Pt2Ni3Pd3Ge4Si4 (I4mm)

Pt2Ni3Pd3Ge4Si4 was built from PtNi3Ge2Si2 (Pmm2; itself made from NiSi by substitution) by replacing 50% of the Ni by Pd in an ordered pattern.

We optimised the atoms and lattice with plane-wave PBEsol in VASP, keeping the symmetry. For comparison we relaxed it with the machine-learned potential PET-OMat-S.

Computing times, on virtual CPUs of a shared Intel Xeon server
Method | k-points | One run
PBEsol (VASP) | 7×7×7 | 3 min on 16 CPUs
r2SCAN (VASP) | 7×7×7 | 6.1 min on 16 CPUs
SCAN+rVV10 (VASP) | 7×7×7 | 8.7 min on 16 CPUs
PET-OMat-S | n/a | under 1 s on 1 CPU
One run is the wall time to compute the 16-atom cell from scratch, at fixed geometry with those k-points, plus any analysis of its bands, orbitals and charges, which differs between methods.

The properties listed below are for a state with no moment on Ni. The density of states is a broadened average over interpolated bands, and can be 20% or more from the value at the Fermi level itself.

The crystal is tetragonal (I4mm). Its primitive cell in extended XYZ format, in Å:
16
Lattice="-3.3392 3.3393 0 -3.3392 -3.3393 0 3.3392 0 9.9401" pbc="T T T"
Si 0 0 0.673
Si -3.339 0 0.772
Si -1.67 -1.67 9.058
Si -1.67 1.67 9.058
Pd 0 0 3.214
Pd -3.339 0 3.269
Pd 0 0 8.285
Ni -3.339 0 8.325
Ni -1.67 -1.67 6.745
Ni -1.67 1.67 6.745
Ge -1.67 -1.67 4.267
Ge -1.67 1.67 4.267
Ge 0 0 5.828
Ge -3.339 0 5.941
Pt -1.67 -1.67 1.537
Pt -1.67 1.67 1.537

Property | Method and value
Formation energy (eV/atom) | PBEsol gives −0.465, PET-OMat-S gives −0.388
Volume per atom (Å³) | PBEsol gives 13.85, PET-OMat-S gives 14.38
Bulk modulus (GPa) | PET-OMat-S gives 141
Density of states within 0.4 eV of E_F (states/eV per atom) | PBEsol gives 0.30

It has no band gap in PBEsol.

At 0 K, PET-OMat-S finds no imaginary vibration in a supercell of 64 atoms. Its PBEsol energy of mixing from PtNi3Ge2Si2 and PtPd3Ge2Si2 in the Pmm2 structure is +17 meV/atom.